Monoclinic Cs2CdPbO4 from first principles

This crystal was built from K2CdPbO4 (P2/m) by replacing K by Cs.

Structure relaxed by r2SCAN in the program VASP. Also run on that structure: the hybrid HSE06 (VASP). Relaxed separately: PBEsol (GPAW) and the machine-learned potential MACE-MPA-0.

Computing times, on virtual CPUs of a shared Intel Xeon server
Method | k-points | One run
r2SCAN (VASP) | 5×7×4 | not given
PBEsol (GPAW) | 5×7×4 | 4.4 min on 2 CPUs
HSE06 (VASP) | 3×4×2 | not given
MACE-MPA-0 | n/a | under 1 s on 1 CPU
One run is the wall time to compute the 8-atom cell from scratch, at fixed geometry with those k-points, plus any analysis of its bands, orbitals and charges, which differs between methods.

Spin-orbit coupling is left out of the properties listed below, though the crystal holds Pb.

Property | Method and value
Band gap (eV) | r2SCAN gives 1.30, HSE06 gives 2.20, PBEsol gives 0.93
Formation energy (eV/atom) | r2SCAN gives −1.269, PBEsol gives −1.155, MACE-MPA-0 gives −1.222
Volume per atom (Å³) | r2SCAN gives 18.15, PBEsol gives 17.62, MACE-MPA-0 gives 18.73
Bulk modulus (GPa) | r2SCAN gives 79, PBEsol gives 79, MACE-MPA-0 gives 69
Harmonic-mean electron mass (m_e) | r2SCAN gives 0.362, PBEsol gives 0.327
Harmonic-mean hole mass (m_e) | r2SCAN gives 1.40, PBEsol gives 1.22
Shear modulus (GPa) | r2SCAN gives 35, PBEsol gives 34, MACE-MPA-0 gives 30
Debye temperature from elasticity (K) | r2SCAN gives 275, PBEsol gives 269, MACE-MPA-0 gives 255

In r2SCAN the gap is indirect; the valence edge is mainly O p; the conduction edge is mainly O p and Pb s.

At 0 K, PBEsol finds no imaginary vibration at the zone centre.

Monoclinic, P2/m (No. 10), with a = 6.092 Å, b = 3.547 Å, c = 7.024 Å, β = 106.9°
O 2m (0.212, 0, 0.674), 2n (0.253, 1/2, 0.337)
Cs 1a (0, 0, 0), 1e (1/2, 1/2, 0)
Cd 1g (1/2, 0, 1/2)
Pb 1f (0, 1/2, 1/2)